Relaxed structures: Pd5Au2Al

One point defect at a time was put into Pd5Au2Al: Al vacancy; Pd vacancy (next to 4 Al and 8 Pd). The perfect cell has 32 atoms. Its lattice was held, and the atoms relaxed.

Pd5Au2Al (I4/mmm), relaxed in r2SCAN (VASP):
{"group": "I4/mmm", "cell": {"a": 3.999, "c": 15.384}, "sites": [["Al", "2b", 0, 0, 0.5], ["Au", "4e", 0, 0, 0.2497], ["Pd", "2a", 0, 0, 0], ["Pd", "8g", 0, 0.5, 0.117]]}

Pd5Au2Al (I4/mmm), relaxed in PBEsol (VASP):
{"group": "I4/mmm", "cell": {"a": 3.954, "c": 15.325}, "sites": [["Al", "2b", 0, 0, 0.5], ["Au", "4e", 0, 0, 0.2498], ["Pd", "2a", 0, 0, 0], ["Pd", "8g", 0, 0.5, 0.118]]}

Pd5Au2Al (I4/mmm), relaxed in GAM (VASP):
{"group": "I4/mmm", "cell": {"a": 4.135, "c": 15.259}, "sites": [["Al", "2b", 0, 0, 0.5], ["Au", "4e", 0, 0, 0.2502], ["Pd", "2a", 0, 0, 0], ["Pd", "8g", 0, 0.5, 0.1165]]}

A neutral Al vacancy in Pd5Au2Al (I4/mmm), 32-atom cell, relaxed in r2SCAN (VASP):
{"group": "C2/m", "cell": {"a": 11.311, "b": 11.311, "c": 8.195, "beta": 110.19}, "sites": [["Al", "2b", 0, 0.5, 0], ["Al", "4e", 0.25, 0.25, 0], ["Au", "4i", 0.1238, 0, 0.498], ["Au", "4i", 0.1265, 0.5, 0.5028], ["Au", "8j", 0.1246, 0.2492, 0.4983], ["Pd", "4g", 0, 0.2515, 0], ["Pd", "4i", 0.2485, 0.5, 0.0001], ["Pd", "8j", 0.0665, 0.3748, 0.7656], ["Pd", "8j", 0.0678, 0.1256, 0.7681], ["Pd", "8j", 0.1835, 0.1257, 0.2316], ["Pd", "8j", 0.1838, 0.3749, 0.2345]]}

A neutral Al vacancy in Pd5Au2Al (I4/mmm), 32-atom cell, relaxed in PBEsol (VASP):
{"group": "C2/m", "cell": {"a": 11.183, "b": 11.183, "c": 8.156, "beta": 110.05}, "sites": [["Al", "2b", 0, 0.5, 0], ["Al", "4e", 0.25, 0.25, 0], ["Au", "4i", 0.124, 0, 0.4985], ["Au", "4i", 0.1263, 0.5, 0.502], ["Au", "8j", 0.1248, 0.2492, 0.499], ["Pd", "4g", 0, 0.251, 0], ["Pd", "4i", 0.2489, 0.5, 0.0001], ["Pd", "8j", 0.0662, 0.3746, 0.7638], ["Pd", "8j", 0.0667, 0.1249, 0.7668], ["Pd", "8j", 0.1831, 0.125, 0.233], ["Pd", "8j", 0.1844, 0.3747, 0.2362]]}

A neutral Al vacancy in Pd5Au2Al (I4/mmm), 32-atom cell, relaxed in GAM (VASP):
{"group": "C2/m", "cell": {"a": 11.694, "b": 11.694, "c": 8.171, "beta": 110.97}, "sites": [["Al", "2a", 0, 0, 0], ["Al", "4e", 0.25, 0.25, 0], ["Au", "4i", 0.1237, 0.5, 0.4985], ["Au", "4i", 0.1264, 0, 0.5018], ["Au", "8j", 0.1248, 0.251, 0.499], ["Pd", "4g", 0, 0.2468, 0], ["Pd", "4i", 0.2466, 0, 0.9995], ["Pd", "8j", 0.0659, 0.1249, 0.7649], ["Pd", "8j", 0.0691, 0.3731, 0.7683], ["Pd", "8j", 0.1836, 0.1248, 0.2348], ["Pd", "8j", 0.1851, 0.3729, 0.232]]}

A neutral Pd vacancy (next to 4 Al and 8 Pd) in Pd5Au2Al (I4/mmm), 32-atom cell, relaxed in r2SCAN (VASP):
{"group": "C2/m", "cell": {"a": 11.311, "b": 11.311, "c": 8.195, "beta": 110.19}, "sites": [["Al", "4g", 0, 0.2551, 0], ["Al", "4i", 0.245, 0.5, 0.0004], ["Au", "4i", 0.1221, 0, 0.4955], ["Au", "4i", 0.1278, 0.5, 0.5031], ["Au", "8j", 0.125, 0.2481, 0.5], ["Pd", "2b", 0, 0.5, 0], ["Pd", "4e", 0.25, 0.25, 0], ["Pd", "8j", 0.0664, 0.1208, 0.7813], ["Pd", "8j", 0.0669, 0.374, 0.7634], ["Pd", "8j", 0.1749, 0.1207, 0.2181], ["Pd", "8j", 0.1852, 0.3742, 0.2366]]}

A neutral Pd vacancy (next to 4 Al and 8 Pd) in Pd5Au2Al (I4/mmm), 32-atom cell, relaxed in PBEsol (VASP):
{"group": "C2/m", "cell": {"a": 11.183, "b": 11.183, "c": 8.156, "beta": 110.05}, "sites": [["Al", "4g", 0, 0.2535, 0], ["Al", "4i", 0.2467, 0.5, 0.0004], ["Au", "4i", 0.1226, 0, 0.4967], ["Au", "4i", 0.1274, 0.5, 0.5028], ["Au", "8j", 0.125, 0.2484, 0.4999], ["Pd", "2b", 0, 0.5, 0], ["Pd", "4e", 0.25, 0.25, 0], ["Pd", "8j", 0.0657, 0.1214, 0.7767], ["Pd", "8j", 0.0664, 0.3741, 0.7621], ["Pd", "8j", 0.1768, 0.1213, 0.223], ["Pd", "8j", 0.1854, 0.3743, 0.2379]]}

A neutral Pd vacancy (next to 4 Al and 8 Pd) in Pd5Au2Al (I4/mmm), 32-atom cell, relaxed in GAM (VASP):
{"group": "C2/m", "cell": {"a": 11.694, "b": 11.694, "c": 8.171, "beta": 110.97}, "sites": [["Al", "4g", 0, 0.2605, 0], ["Al", "4i", 0.2391, 0.5, 0.9988], ["Au", "4i", 0.1228, 0, 0.5018], ["Au", "4i", 0.1293, 0.5, 0.505], ["Au", "8j", 0.125, 0.2471, 0.4999], ["Pd", "2b", 0, 0.5, 0], ["Pd", "4e", 0.25, 0.25, 0], ["Pd", "8j", 0.0662, 0.374, 0.7627], ["Pd", "8j", 0.0665, 0.1201, 0.7866], ["Pd", "8j", 0.1738, 0.1202, 0.2149], ["Pd", "8j", 0.1846, 0.3742, 0.2357]]}
